Relaxed structures: SrNiSn3

In SrNiSn3, every Ni atom was replaced by Fe, Ru or Au. Each began in the structure of SrNiSn3, and the atoms and the lattice relaxed within its symmetry.

SrNiSn3 (I4mm), relaxed in r2SCAN (VASP):
{"group": "I4mm", "cell": {"a": 4.752, "c": 10.888}, "sites": [["Ni", "2a", 0, 0, 0.6588], ["Sn", "2a", 0, 0, 0.4302], ["Sn", "4b", 0, 0.5, 0.2498], ["Sr", "2a", 0, 0, 0.9995]]}

SrNiSn3 (I4mm), relaxed in PBEsol (Quantum ESPRESSO):
{"group": "I4mm", "cell": {"a": 4.714, "c": 10.762}, "sites": [["Ni", "2a", 0, 0, 0.6596], ["Sn", "2a", 0, 0, 0.4307], ["Sn", "4b", 0, 0.5, 0.2494], ["Sr", "2a", 0, 0, 0.9989]]}

SrFeSn3 (I4mm), spin-polarized, relaxed in PBEsol (Quantum ESPRESSO):
{"group": "I4mm", "cell": {"a": 4.757, "c": 10.719}, "sites": [["Fe", "2a", 0, 0, 0.6651], ["Sn", "2a", 0, 0, 0.4369], ["Sn", "4b", 0, 0.5, 0.2449], ["Sr", "2a", 0, 0, 0.9961]]}

SrRuSn3 (I4mm), relaxed in PBEsol (Quantum ESPRESSO):
{"group": "I4mm", "cell": {"a": 4.795, "c": 10.975}, "sites": [["Ru", "2a", 0, 0, 0.6579], ["Sn", "2a", 0, 0, 0.4289], ["Sn", "4b", 0, 0.5, 0.25], ["Sr", "2a", 0, 0, 0.0013]]}

SrAuSn3 (I4mm), relaxed in PBEsol (Quantum ESPRESSO):
{"group": "I4mm", "cell": {"a": 4.945, "c": 11.084}, "sites": [["Au", "2a", 0, 0, 0.6494], ["Sn", "2a", 0, 0, 0.41], ["Sn", "4b", 0, 0.5, 0.26], ["Sr", "2a", 0, 0, 0.0085]]}

SrRuSn3 (I4mm), held on the lattice of SrNiSn3, relaxed in r2SCAN (VASP):
{"group": "I4mm", "cell": {"a": 4.752, "c": 10.888}, "sites": [["Ru", "2a", 0, 0, 0.6568], ["Sn", "2a", 0, 0, 0.4274], ["Sn", "4b", 0, 0.5, 0.251], ["Sr", "2a", 0, 0, 0.0019]]}

SrRuSn3 (I4mm), held on the lattice of SrNiSn3, relaxed in PBEsol (Quantum ESPRESSO):
{"group": "I4mm", "cell": {"a": 4.714, "c": 10.762}, "sites": [["Ru", "2a", 0, 0, 0.6569], ["Sn", "2a", 0, 0, 0.4265], ["Sn", "4b", 0, 0.5, 0.2512], ["Sr", "2a", 0, 0, 0.0022]]}
